Sr4RuCrO8 (Cmmm)

The starting structure is that of Sr4RuFeO8 (Cmmm), with Fe replaced by Cr.

Method
VASP relaxed the atoms and the lattice in PBE+U, with PBE PAW potentials (O, Cr_pv, Sr_sv, Ru_pv), a 520 eV cutoff, Gaussian smearing of 0.05 eV, U = 3.7 eV on Cr d and 5×5×4 k-points along the computed cell's own vectors. r2SCAN was run once at that geometry, with no U, from the same starting spins. Its potential for Cr has the 3p shell in the core. The spins are collinear and spin–orbit coupling is left out, so no moment has an orbital part. An atom's moment is the part within a sphere round it, so the atoms' moments needn't add up to the cell's. In a test, such moments on V to Ni lay typically 0.2 to 0.4 μB from measured ordered moments. In a test, a search of spin orders like the one below ended with antiparallel spins for three in four known antiferromagnets, and with parallel ones for seven in eight ferromagnets.

Computing times, on virtual CPUs of a shared server
Method | k-points | Work | Runs | Total CPU time
PBE+U (VASP) | 5×5×4 | 1 cell of 14 atoms, relaxed | 9 | 4 h
r2SCAN (VASP) | 5×5×4 | 1 cell of 14 atoms, fixed geometry | 1 | 27 min
A total includes any relaxation, mostly from another method's geometry, and further runs for band edges, spin states, other properties or references, whose cells and meshes can differ.

The PBE+U formation energy is against the pure elements, each relaxed by the same method but with no U on Cr. It includes the fitted corrections of Wang et al. (2021) that the Materials Project uses: −0.687 eV for each O and −1.999 eV for each Cr. In a test on known compounds, such values lay typically 0.05 eV per atom from measured enthalpies, and over 0.18 in one case of ten. It doesn't show whether the crystal is stable against other compounds.

Structure
The crystal is orthorhombic (Cmmm). Its 14-atom cell in extended XYZ format, in Å:
14
Lattice="2.7645 -6.3672 0 2.7645 6.3672 0 0 0 5.5287" pbc="T T T"
O 4.136 0 1.4
O 1.393 0 4.128
O 1.393 0 1.4
O 4.136 0 4.128
O 2.765 -4.316 0
O 2.765 2.026 2.764
O 2.765 -2.026 2.764
O 2.765 4.316 0
Cr 0 0 0
Sr 2.765 -1.872 0
Sr 2.765 4.523 2.764
Sr 2.765 -4.523 2.764
Sr 2.765 1.872 0
Ru 2.765 0 2.764

Spin moments in μB, in the same order of atoms:
PBE+U: −0.14 −0.14 −0.14 −0.14 −0.04 −0.07 −0.07 −0.04 2.80 0.00 0.00 0.00 0.00 −1.83
r2SCAN: −0.13 −0.13 −0.13 −0.13 −0.01 −0.06 −0.06 −0.01 2.65 0.00 0.00 0.00 0.00 −1.87

Results
Net spin moment of the 14-atom cell: PBE+U gives 0.00 μB, r2SCAN gives 0.00 μB
Formation energy: PBE+U gives −2.704 eV/atom
Volume: PBE+U gives 13.90 Å³ per atom

In PBE+U the state given has antiparallel spins that cancel, and a gap at the computed k-points. Its spins started with sizes of 4 μB on Cr and 2 μB on Ru. The crystal was first relaxed from a start with parallel spins, and two other patterns of signs were then tried at that geometry. The lower lay 141 meV per atom of Cr or Ru below the first state, so it was relaxed in its turn and is the one given. The first had parallel spins, with a net moment of 5.95 μB for this cell. An order that wasn't tried may lie lower. The relaxation kept the symmetry of the atoms and their starting spins. Any distortions of under 0.02 Å were then averaged out.